Relaxed structures: MnS

A uniaxial stress strained MnS along [0001]. Positive strain is tensile. The atoms and the rest of the lattice relaxed, so that the only stress is the imposed one.

MnS (P63/mmc), -1.2% uniaxial strain along [0001], spin-polarized, relaxed in PBE (VASP):
{"group": "P6_3/mmc", "cell": {"a": 3.554, "c": 5.86}, "sites": [["Mn", "2a", 0, 0, 0], ["S", "2c", "1/3", "2/3", 0.25]]}

MnS (P63/mmc), -2.4% uniaxial strain along [0001], spin-polarized, relaxed in PBE (VASP):
{"group": "P6_3/mmc", "cell": {"a": 3.564, "c": 5.788}, "sites": [["Mn", "2a", 0, 0, 0], ["S", "2c", "1/3", "2/3", 0.25]]}

MnS (P63/mmc), -3.6% uniaxial strain along [0001], spin-polarized, relaxed in PBE (VASP):
{"group": "P6_3/mmc", "cell": {"a": 3.574, "c": 5.717}, "sites": [["Mn", "2a", 0, 0, 0], ["S", "2c", "1/3", "2/3", 0.25]]}

MnS (P63/mmc), -3.6% uniaxial strain along [0001], other dimensions held, spin-polarized, relaxed in PBE (VASP):
{"group": "P6_3/mmc", "cell": {"a": 3.544, "c": 5.717}, "sites": [["Mn", "2a", 0, 0, 0], ["S", "2c", "1/3", "2/3", 0.25]]}
